Relaxed structures: Sr2F3Cl

In Sr2F3Cl, every Sr atom was replaced by Ca, Ba or Pb. Each began in the structure of Sr2F3Cl, and the atoms and the lattice relaxed within its symmetry.

Ba2F3Cl (R3m), held on the lattice of Sr2F3Cl, relaxed in PBEsol:
{"group": "R3m", "cell": {"a": 4.101, "c": 24.196}, "sites": [["Ba", "3a", 0, 0, 0.5039], ["Ba", "3a", 0, 0, 0.9814], ["Cl", "3a", 0, 0, 0.3835], ["F", "3a", 0, 0, 0.1376], ["F", "3a", 0, 0, 0.6142], ["F", "3a", 0, 0, 0.8796]]}
